Computed properties of Sc4S (R-3m)

The starting structure is a calculated one from the Alexandria database (agm005544889).

The geometry is from r2SCAN (our DFT code, 500 eV cutoff) under symmetry constraints. Single-point runs followed with the hybrid HSE06 (our DFT code). Values from PBEsol (our DFT code) and the machine-learned potential PET-MAD-S 1.6 follow a separate relaxation.

Computing times, on virtual CPUs of a shared AMD EPYC server
Method | k-points | One run
r2SCAN (our DFT code) | 12×12×12 | 69 s on 1 CPU
r2SCAN (VASP) | 12×12×12 | not given
PBEsol (our DFT code) | 12×12×12 | 40 s on 1 CPU
r2SCAN+rVV10 (our DFT code) | 12×12×12 | 50 s on 1 CPU
r2SCAN-L (VASP) | 12×12×12 | not given
HSE06 (our DFT code) | 11×11×11 | 43 s on 16 CPUs
HSE12s (our DFT code) | 11×11×11 | 40 s on 16 CPUs
PET-MAD-S 1.6 | n/a | under 1 s on 1 CPU
One run is the wall time to compute the 5-atom cell from scratch, at fixed geometry with those k-points, plus any analysis of its bands, orbitals and charges, which differs between methods.

The formation energy's elemental references include the S8 molecule. HSE06 tends to make a metal's bands too wide and its moments too large, so a GGA is often nearer to measurement. The density of states is a broadened average over interpolated bands, and can be 20% or more from the value at the Fermi level itself.

data_Sc4S
_symmetry_space_group_name_H-M 'R-3m'
_symmetry_Int_Tables_number 166
_cell_length_a 3.434
_cell_length_b 3.434
_cell_length_c 33.525
_cell_angle_alpha 90
_cell_angle_beta 90
_cell_angle_gamma 120
loop_
_atom_site_label
_atom_site_fract_x
_atom_site_fract_y
_atom_site_fract_z
S1 0 0 0
Sc1 0 0 0.2063
Sc2 0 0 0.3812

Property | r2SCAN | HSE06 | PBEsol | PET-MAD-S 1.6
Formation energy (eV/atom) | −0.801 | n/a | −0.743 | −0.788
Volume per atom (Å³) | 22.83 | n/a | 21.85 | 22.80
Bulk modulus (GPa) | n/a | n/a | 65 | 63
Density of states at E_F (states/eV per atom) | 1.24 | 0.97 | 1.32 | n/a
Shear modulus (GPa) | n/a | n/a | 31 | 31
Debye temperature from elasticity (K) | n/a | n/a | 366 | 369
Highest phonon at Γ (cm⁻¹) | n/a | n/a | 361 | 329

It has no band gap in r2SCAN, and the states at the Fermi level are mainly Sc d. It has none in HSE06 or HSE12s either.

At 0 K, PBEsol finds no imaginary vibration at the zone centre.